Computed properties of TaRh (R-3m)

TaRh was modelled from NbRh (Pmma) by replacing Nb by Ta, then relaxing it anew from the CuPt type structure.

How was it computed?
The geometry is from r2SCAN (our DFT code, 500 eV cutoff) under symmetry constraints. Values from the hybrid HSE06 (our DFT code), PBEsol (our DFT code) and the machine-learned potential PET-MAD-S 1.6 follow a separate relaxation.

Computing times, on virtual CPUs of a shared AMD EPYC server
Method | k-points | One run
r2SCAN (our DFT code) | 15×15×15 | 34 s on 1 CPU
r2SCAN (VASP) | 15×15×15 | not given
PBEsol (our DFT code) | 15×15×15 | 22 s on 1 CPU
r2SCAN-L (VASP) | 15×15×15 | not given
SCAN (VASP) | 15×15×15 | not given
HSE06 (our DFT code) | 14×14×14 | 24 s on 6 CPUs
PET-MAD-S 1.6 | n/a | under 1 s on 1 CPU
PBEsol+DMFT (w2dynamics) | 16×16×16 | not given
One run is the wall time to compute the 2-atom cell from scratch, at fixed geometry with those k-points, plus any analysis of its bands, orbitals and charges, which differs between methods. DMFT's k-points and times are for primitive cells, which can have fewer atoms, and one run covers its bands and all the iterations of its loop.

HSE06 tends to make a metal's bands too wide and its moments too large, so a GGA is often nearer to measurement. The density of states is a broadened average over interpolated bands, and can be 20% or more from the value at the Fermi level itself.

Where are the atoms?
The crystal is trigonal (R-3m). Its primitive cell in extended XYZ format, in Å:
2
Lattice="-1.4312 2.479 0 2.8625 0 0 1.4312 -0.8263 -4.4658" pbc="T T T"
Ta 0 0 0
Rh 1.431 0.826 -2.233

What does the calculation predict?
Property | Method and value
Formation energy (eV/atom) | r2SCAN gives −0.199, HSE06 gives −0.261, PBEsol gives −0.197, PET-MAD-S 1.6 gives −0.286
Volume per atom (Å³) | r2SCAN gives 15.84, HSE06 gives 15.90, PBEsol gives 15.57, PET-MAD-S 1.6 gives 15.93
Bulk modulus (GPa) | PBEsol gives 239, PET-MAD-S 1.6 gives 216
Density of states at E_F (states/eV per atom) | r2SCAN gives 1.20, HSE06 gives 1.02, PBEsol gives 1.20
Shear modulus (GPa) | PBEsol gives 65, PET-MAD-S 1.6 gives 44
Debye temperature from elasticity (K) | PBEsol gives 279, PET-MAD-S 1.6 gives 231

It has no band gap in r2SCAN, and the states at the Fermi level are mainly Ta d and Rh d. It has none in HSE06 either. Dynamical mean-field theory (PBEsol+DMFT in w2dynamics; U = 4.5 eV and J = 0.67 eV on Rh d) describes the paramagnet at 600 K. Such results depend on U and J. The paramagnet is a Fermi liquid. It has a mass enhancement of 1.1 and no large unscreened d moment.

What is known of its stability?
At 0 K, PBEsol finds no imaginary vibration at the zone centre. In r2SCAN another structure, of space group P21/m, lies 300 meV/atom lower.